Ba2CaPb3S6 (C2/m)

This crystal was derived from CaPbS2 (R-3m) by replacing 66.7% of the Ca by Ba in an ordered pattern.

How was it computed?
Structure relaxed by r2SCAN in our DFT code. Also run on that structure: the hybrid HSE06 (our DFT code). Relaxed separately: PBEsol (our DFT code).

Computing times, on virtual CPUs of a shared AMD EPYC server
Method | k-points | One run
r2SCAN (our DFT code) | 5×5×4 | 2 min on 1 CPU
PBEsol (our DFT code) | 5×5×4 | 76 s on 1 CPU
r2SCAN+rVV10+SOC (our DFT code) | 5×5×4 | 3.1 min on 4 CPUs
B1WC (VASP) | 3×3×2 | not given
HSE06 (our DFT code) | 3×3×2 | 2.4 min on 1 CPU
One run is the wall time to compute the 12-atom cell from scratch, at fixed geometry with those k-points, plus any analysis of its bands, orbitals and charges, which differs between methods.

Spin-orbit coupling is left out of the properties listed below, though the crystal holds Pb. The formation energy's elemental references include the S8 molecule. A static permittivity above about 25 can be sensitive to the pseudopotential for Ba. Programs then differ by 10 to 40%, and two that agree can share an error.

Where are the atoms?
The crystal is monoclinic (C2/m). Its primitive cell in POSCAR format:
Ba2CaPb3S6
1.0
-6.4875 3.7433 0.0031
6.4894 3.7466 -0.0062
-2.158 -1.2459 -6.9975
S Ba Ca Pb
6 2 1 3
Direct
0.0237 0.7499 0.2482
0.3333 0.4382 0.2577
0.643 0.0595 0.2482
0.643 0.5835 0.7518
0.0237 0.2738 0.7518
0.3333 0.8951 0.7423
0.9976 0.9988 0
0.669 0.3345 0
0.3333 0.6667 0
0.3333 0.1667 0.5
0.6564 0.8282 0.5
0.0103 0.5051 0.5

What does the calculation predict?
Property | Method and value
Band gap (eV) | r2SCAN gives 2.12, HSE06 gives 2.44, PBEsol gives 1.64
Formation energy (eV/atom) | r2SCAN gives −1.544, PBEsol gives −1.343
Volume per atom (Å³) | r2SCAN gives 28.35, PBEsol gives 27.25
Mean static permittivity | r2SCAN gives 36.5, PBEsol gives 30.2

In r2SCAN the gap is direct in this ordered cell; the valence edge is mainly S p.

What is known of its stability?
At 0 K, r2SCAN finds no imaginary vibration at the zone centre. Its r2SCAN energy of mixing from CaPbS2 and BaPbS2 in the R-3m structure is +11 meV/atom.